Computed properties of Sb4Ga2Se6Te3 (Cm)

The starting structure is that of Sb2Se2Te (R3m), with 1/3 of the Sb replaced by Ga in one ordered arrangement.

We optimised the atoms and lattice with plane-wave PBE+D3(BJ) in VASP, keeping the symmetry.

Computing times, on virtual CPUs of a shared server
Method | k-points | One run
PBE+D3(BJ) (VASP) | 7×7×7 | 3.4 min on 16 CPUs
One run is the wall time to compute the 15-atom cell from scratch, at fixed geometry with those k-points, plus any analysis of its bands, orbitals and charges, which differs between methods.

Property | PBE+D3(BJ)
Formation energy (eV/atom) | −0.262
Volume per atom (Å³) | 26.14

It has no band gap in PBE+D3(BJ).

The crystal is monoclinic (Cm). Its primitive cell in fractional coordinates:
a, b, c = 4.008, 9.728, 10.547 Å; α, β, γ = 81.02°, 100.95°, 101.89°
Ga 0.8604 0.1838 0.537
Ga 0.5179 0.1774 0.8585
Se 0.9961 0.0021 0.9902
Se 0.69 0.3273 0.0526
Se 0.6755 0.999 0.352
Se 0.3733 0.3221 0.4244
Se 0.3379 0.0087 0.6671
Se 0.0254 0.3086 0.7421
Sb 0.1889 0.1773 0.2005
Sb 0.47 0.8064 0.1336
Sb 0.1324 0.7917 0.473
Sb 0.8012 0.8065 0.7959
Te 0.9374 0.6106 0.2642
Te 0.6028 0.5995 0.6061
Te 0.2746 0.6172 0.9319

Ga has 6 Se at 2.56 to 2.85 Å.